YbPtAg4 (F-43m)

This crystal was derived from YbPdCu4 (F-43m) by replacing Cu by Ag, then replacing Pd by Pt.

We optimised the atoms and lattice with plane-wave r2SCAN in our DFT code, keeping the symmetry. For comparison we relaxed it with the hybrid HSE06 (our DFT code) and PBEsol (our DFT code).

Computing times, on virtual CPUs of a shared Intel Xeon server
Method | k-points | One run
r2SCAN (our DFT code) | 9×9×9 | 2 min on 4 CPUs
PBEsol (our DFT code) | 9×9×9 | 2.4 min on 1 CPU
MS0 (VASP) | 9×9×9 | not given
r2SCAN+rVV10 (our DFT code) | 9×9×9 | 1.8 min on 6 CPUs
HSE06 (our DFT code) | 7×7×7 | 2.6 min on 16 CPUs
HISS (our DFT code) | 7×7×7 | 4.2 min on 16 CPUs
One run is the wall time to compute the 6-atom cell from scratch, at fixed geometry with those k-points, plus any analysis of its bands, orbitals and charges, which differs between methods.

A machine-learned potential finds that this structure, once disturbed, distorts and gains at least 112 meV per atom. HSE06 tends to make a metal's bands too wide and its moments too large, so a GGA is often nearer to measurement. The density of states is a broadened average over interpolated bands, and can be 20% or more from the value at the Fermi level itself. A review of the runs doubts the density of states from PBEsol (our DFT code), r2SCAN (our DFT code) and r2SCAN+rVV10 (our DFT code), as the average over energy may be centred away from the program's own Fermi level. A review of the runs doubts the density of states from PBEsol (our DFT code), r2SCAN (our DFT code) and r2SCAN+rVV10 (our DFT code), as the k-mesh, or the interpolation on it, may be too coarse.

The crystal is cubic (F-43m). Its primitive cell in POSCAR format:
YbPtAg4
1.0
0 3.8307 3.8307
3.8307 0 3.8307
3.8307 3.8307 0
Ag Pt Yb
4 1 1
Direct
0.3754 0.8739 0.3754
0.3754 0.3754 0.8739
0.3754 0.3754 0.3754
0.8739 0.3754 0.3754
0.75 0.75 0.75
0 0 0

At 0 K, r2SCAN finds no imaginary vibration at the zone centre, though the machine-learned potential PET-OMat-S finds almost no stiffness against one strain.

Formation energy (eV/atom): r2SCAN gives −0.211, HSE06 gives −0.174, PBEsol gives −0.178
Volume per atom (Å³): r2SCAN gives 18.74, HSE06 gives 19.39, PBEsol gives 18.18
Bulk modulus (GPa): PBEsol gives 112
Density of states at E_F (states/eV per atom): r2SCAN gives 1.11, HSE06 gives 0.23, PBEsol gives 1.31
Shear modulus (GPa): PBEsol gives 40
Debye temperature from elasticity (K): PBEsol gives 231

It has no band gap in r2SCAN, and the states at the Fermi level are mainly Yb f. It has none in HSE06 or HISS either. With 12×12×12 k-points in place of 9×9×9, r2SCAN gives a density of states at E_F of 1.67 states/eV per atom.